Relaxed structures: GaInPSb

Biaxial strain was applied to GaInPSb in the (001) plane. Positive strain is tensile. Indices refer to the conventional cell of the ordered crystal (Pmm2). The atoms and the rest of the lattice relaxed, so that the only stress is the imposed one.

GaInPSb (Pmm2), -2% biaxial strain in the (001) plane, relaxed in PBE (VASP):
{"group": "Pmm2", "cell": {"a": 4.168, "b": 4.23, "c": 6.235}, "sites": [["Ga", "1a", 0, 0, 0.0237], ["In", "1d", 0.5, 0.5, 0.4729], ["P", "1c", 0.5, 0, 0.2332], ["Sb", "1b", 0, 0.5, 0.7702]]}

GaInPSb (Pmm2), -1% biaxial strain in the (001) plane, relaxed in PBE (VASP):
{"group": "Pmm2", "cell": {"a": 4.211, "b": 4.273, "c": 6.18}, "sites": [["Ga", "1a", 0, 0, 0.0237], ["In", "1d", 0.5, 0.5, 0.4727], ["P", "1c", 0.5, 0, 0.2333], ["Sb", "1b", 0, 0.5, 0.7703]]}

GaInPSb (Pmm2), +1% biaxial strain in the (001) plane, relaxed in PBE (VASP):
{"group": "Pmm2", "cell": {"a": 4.296, "b": 4.359, "c": 6.067}, "sites": [["Ga", "1a", 0, 0, 0.0236], ["In", "1d", 0.5, 0.5, 0.4724], ["P", "1c", 0.5, 0, 0.2336], ["Sb", "1b", 0, 0.5, 0.7704]]}

GaInPSb (Pmm2), +2% biaxial strain in the (001) plane, relaxed in PBE (VASP):
{"group": "Pmm2", "cell": {"a": 4.338, "b": 4.402, "c": 6.01}, "sites": [["Ga", "1a", 0, 0, 0.0236], ["In", "1d", 0.5, 0.5, 0.4722], ["P", "1c", 0.5, 0, 0.2337], ["Sb", "1b", 0, 0.5, 0.7704]]}

GaInPSb (Pmm2), +2% biaxial strain in the (001) plane, other dimensions held, relaxed in PBE (VASP):
{"group": "Pmm2", "cell": {"a": 4.338, "b": 4.402, "c": 6.124}, "sites": [["Ga", "1a", 0, 0, 0.0232], ["In", "1d", 0.5, 0.5, 0.4727], ["P", "1c", 0.5, 0, 0.234], ["Sb", "1b", 0, 0.5, 0.77]]}
